Relaxed structures: RbIO3

Films of RbIO3 were cut with (100) or (110) faces. Each has the bulk's composition, and bare surfaces. Indices refer to the conventional cell of the ordered crystal (Pmn21). The in-plane lattice was held at the bulk's, and all atoms relaxed.

RbIO3 (Pmn21), relaxed in HSE06:
{"group": "Pmn2_1", "cell": {"a": 6.465, "b": 4.563, "c": 6.516}, "sites": [["I", "2a", 0, 0.5214, 0.4924], ["O", "2a", 0, 0.9131, 0.5287], ["O", "4b", 0.2139, 0.4878, 0.3165], ["Rb", "2a", 0, 0.0041, 0.0014]]}

RbIO3 (Pmn21), relaxed in PBEsol:
{"group": "Pmn2_1", "cell": {"a": 6.322, "b": 4.46, "c": 6.371}, "sites": [["I", "2a", 0, 0.5219, 0.4956], ["O", "2a", 0, 0.9301, 0.5317], ["O", "4b", 0.2212, 0.4921, 0.3106], ["Rb", "2a", 0, 0.0028, 0.007]]}

The (100) surface of RbIO3 (Pmn21), 12.6 Å film, relaxed in HSE06:
20
Lattice="4.5628 0 0 0 6.5209 0 0 0 25.2789" pbc="T T F"
O 2.216 4.881 6.84
Rb 4.497 3.27 7.748
O 0.358 0.191 7.821
I 2.127 6.359 7.841
O 2.218 2.322 9.389
O 2.314 5.639 9.477
I 2.372 3.245 10.927
O 4.159 3.49 10.962
Rb 0.003 0.055 11.129
O 2.23 1.92 12.14
O 2.333 5.18 13.139
Rb 4.56 3.316 14.149
O 0.403 0.23 14.316
I 2.191 6.505 14.352
O 2.249 2.378 15.801
O 2.345 5.582 15.89
I 2.436 3.099 17.438
Rb 0.066 0.01 17.531
O 4.205 3.451 17.458
O 2.347 1.621 18.439

The (100) surface of RbIO3 (Pmn21), 12.6 Å film, relaxed in PBEsol:
20
Lattice="4.46 0 0 0 6.3715 0 0 0 25.2789" pbc="T T F"
O 2.181 4.784 6.864
O 0.284 0.215 7.914
Rb 4.405 3.237 7.868
I 2.089 6.24 7.93
O 2.181 2.182 9.466
O 2.252 5.424 9.558
I 2.319 3.187 10.991
O 4.142 3.422 11.012
Rb 0.003 0.091 11.148
O 2.196 1.872 12.262
O 2.264 5.058 13.017
Rb 4.457 3.277 14.131
I 2.141 0.001 14.288
O 0.318 0.236 14.266
O 2.208 2.238 15.721
O 2.279 5.368 15.813
I 2.371 3.055 17.349
Rb 0.054 0.051 17.411
O 4.176 3.401 17.365
O 2.279 1.598 18.415

The (100) surface of RbIO3 (Pmn21), 12.6 Å film, relaxed in r2SCAN:
20
Lattice="4.5261 0 0 0 6.4436 0 0 0 25.2789" pbc="T T F"
O 2.183 4.819 6.832
Rb 4.443 3.262 7.844
O 0.31 0.181 7.879
I 2.099 6.294 7.856
O 2.181 2.24 9.453
O 2.31 5.534 9.487
I 2.341 3.22 10.972
O 4.146 3.446 10.988
Rb 0.007 0.092 11.117
O 2.205 1.913 12.225
O 2.322 5.135 13.053
Rb 4.519 3.313 14.162
O 0.38 0.224 14.291
I 2.185 6.442 14.307
O 2.216 2.313 15.792
O 2.345 5.462 15.826
Rb 0.083 0.04 17.435
I 2.427 3.072 17.423
O 4.216 3.402 17.4
O 2.343 1.597 18.447

The (110) surface of RbIO3 (Pmn21), 10.9 Å film, relaxed in HSE06:
30
Lattice="7.9097 0 0 0 6.5209 0 0 0 23.7786" pbc="T T F"
O 2.6 2.208 6.445
I 1.402 3.258 7.249
Rb 5.253 3.02 7.292
O 5.285 0.069 7.65
O 0.312 2.063 8.029
O 7.466 5.007 8.29
O 2.399 3.833 8.633
I 6.459 6.334 8.975
Rb 2.656 0.161 9.104
O 5.035 2.166 10.055
O 5.448 5.387 10.128
Rb 7.852 3.26 10.896
I 3.977 3.251 11.035
O 0.304 0.08 11.227
O 2.707 2.071 11.533
O 2.536 5.332 12.246
O 4.939 3.341 12.552
I 1.266 6.511 12.744
Rb 5.3 -0.001 12.882
O 7.705 2.127 13.651
O 0.208 5.426 13.724
Rb 2.588 3.422 14.675
I 6.694 3.073 14.804
O 2.844 0.573 15.146
O 5.687 1.747 15.488
O 4.931 5.324 15.75
O 7.868 3.329 16.129
Rb 7.9 6.28 16.486
I 3.841 6.518 16.53
O 2.643 5.468 17.334

The (110) surface of RbIO3 (Pmn21), 10.9 Å film, relaxed in PBEsol:
30
Lattice="7.7366 0 0 0 6.3715 0 0 0 23.7786" pbc="T T F"
O 2.506 2.066 6.578
Rb 5.115 3.032 7.428
I 1.34 3.185 7.385
O 5.17 0.087 7.654
O 0.168 2.021 8.16
O 7.477 5.001 8.291
O 2.38 3.68 8.808
I 6.342 6.243 9.017
Rb 2.581 0.16 9.15
O 4.929 1.999 10.13
O 5.344 5.136 10.09
Rb 7.674 3.237 10.977
I 3.89 3.187 11.07
O 0.225 0.143 11.193
O 2.607 2.024 11.677
O 2.521 5.21 12.102
O 4.903 3.329 12.586
I 1.238 0.002 12.709
Rb 5.191 0.051 12.802
O 0.2 5.184 13.648
O 7.521 1.95 13.688
Rb 2.548 3.345 14.628
I 6.522 3.058 14.761
O 2.748 0.494 14.97
O 5.388 1.815 15.488
O 4.961 5.207 15.618
O 7.695 3.273 16.124
I 3.788 -0.001 16.393
Rb 0.013 6.217 16.351
O 2.622 5.252 17.2

The (110) surface of RbIO3 (Pmn21), 10.9 Å film, relaxed in r2SCAN:
30
Lattice="7.8498 0 0 0 6.4436 0 0 0 23.7786" pbc="T T F"
O 2.581 2.06 6.551
I 1.409 3.197 7.296
Rb 5.224 3.063 7.4
O 5.258 0.056 7.638
O 0.239 2.068 8.091
O 7.548 5.041 8.287
O 2.417 3.746 8.702
I 6.438 6.296 8.983
Rb 2.622 0.158 9.13
O 4.982 2.054 10.12
O 5.458 5.237 10.09
Rb 7.788 3.271 10.945
I 3.945 3.22 11.055
O 0.272 0.129 11.209
O 2.656 2.072 11.625
O 2.548 5.294 12.153
O 4.932 3.351 12.57
I 1.259 6.442 12.723
Rb 5.265 0.049 12.834
O 7.595 2.015 13.688
O 0.221 5.275 13.659
Rb 2.581 3.38 14.649
I 6.615 3.075 14.796
O 2.787 0.524 15.077
O 5.505 1.819 15.492
O 4.964 5.29 15.688
O 7.796 3.278 16.14
Rb 7.829 6.285 16.379
I 3.794 6.419 16.483
O 2.622 5.282 17.227
